Relaxed structures: Zr4RhCo

One point defect at a time was put into Zr4RhCo: B interstitial; H interstitial. The perfect cell has 24 atoms. Its lattice was held, and the atoms relaxed.

A neutral B interstitial in Zr4RhCo (I422), 24-atom cell, relaxed in r2SCAN:
25
Lattice="0 -6.406 5.6055 -6.406 0 5.6055 -6.406 0 -5.6055" pbc="T T T"
Zr -7.363 -2.162 -1.397
Zr -4.238 -1.138 -1.388
Rh -9.459 -3.214 0
Zr -5.37 -2.02 1.253
Zr -11.618 -1.927 1.319
Zr -8.641 -0.979 1.343
Zr -2.069 -1.006 1.375
Zr -7.468 -4.252 1.473
Zr -4.288 -5.034 1.803
Co -9.6 -3.197 2.831
Co -2.88 -3.197 2.831
Rh -6.473 -0.029 2.78
Rh -6.473 -6.366 2.881
Zr -4.288 -1.361 3.858
Zr -7.468 -2.143 4.188
Zr -8.641 -5.416 4.318
Zr -2.069 -5.388 4.286
Zr -11.618 -4.467 4.342
Zr -5.37 -4.374 4.408
Co -12.719 -6.4 5.633
B -10.564 -6.4 5.633
Co -6.551 -6.4 5.633
Rh -9.459 -3.18 5.661
Zr -4.238 -5.257 7.049
Zr -7.363 -4.233 7.058

A neutral B interstitial in Zr4RhCo (I422), 24-atom cell, relaxed in PBEsol:
25
Lattice="0 -6.3747 5.4483 -6.3747 0 5.4483 -6.3747 0 -5.4483" pbc="T T T"
Zr -7.311 -2.161 -1.358
Zr -4.199 -1.097 -1.334
Rh -9.421 -3.194 -0.003
Zr -5.369 -2.067 1.226
Zr -11.569 -1.944 1.285
Zr -8.619 -0.968 1.316
Zr -2.068 -0.984 1.326
Zr -7.418 -4.22 1.438
Zr -4.251 -5.028 1.789
Rh -6.446 -0.021 2.701
Rh -6.446 -6.343 2.801
Co -9.553 -3.182 2.751
Co -2.871 -3.182 2.751
Zr -4.251 -1.335 3.714
Zr -7.418 -2.143 4.065
Zr -8.619 -5.395 4.186
Zr -2.068 -5.379 4.176
Zr -11.569 -4.419 4.217
Zr -5.369 -4.297 4.276
Co -12.635 -6.369 5.475
B -10.526 -6.369 5.475
Co -6.503 -6.369 5.475
Rh -9.421 -3.169 5.505
Zr -4.199 -5.266 6.836
Zr -7.311 -4.202 6.86

A neutral H interstitial in Zr4RhCo (I422), 24-atom cell, relaxed in r2SCAN:
{"group": "F222", "cell": {"a": 11.211, "b": 12.812, "c": 12.812}, "sites": [["Co", "8f", 0, 0.2444, 0], ["Co", "8i", 0.25, 0.0072, 0.75], ["H", "4c", 0.25, 0.25, 0.25], ["Rh", "8g", 0, 0, 0.2453], ["Rh", "8h", 0.25, 0.25, 0.505], ["Zr", "16k", 0.1216, 0.1628, 0.663], ["Zr", "16k", 0.1234, 0.0833, 0.4164], ["Zr", "16k", 0.1275, 0.0857, 0.9142], ["Zr", "16k", 0.1278, 0.1653, 0.1649]]}

A neutral H interstitial in Zr4RhCo (I422), 24-atom cell, relaxed in PBEsol:
{"group": "F222", "cell": {"a": 10.897, "b": 12.749, "c": 12.749}, "sites": [["Co", "8f", 0, 0.2461, 0], ["Co", "8i", 0.25, 0.0047, 0.75], ["H", "4c", 0.25, 0.25, 0.25], ["Rh", "8g", 0, 0, 0.247], ["Rh", "8h", 0.25, 0.25, 0.5036], ["Zr", "16k", 0.1225, 0.1653, 0.6653], ["Zr", "16k", 0.1239, 0.0823, 0.4176], ["Zr", "16k", 0.1262, 0.1658, 0.1654], ["Zr", "16k", 0.1274, 0.083, 0.9167]]}
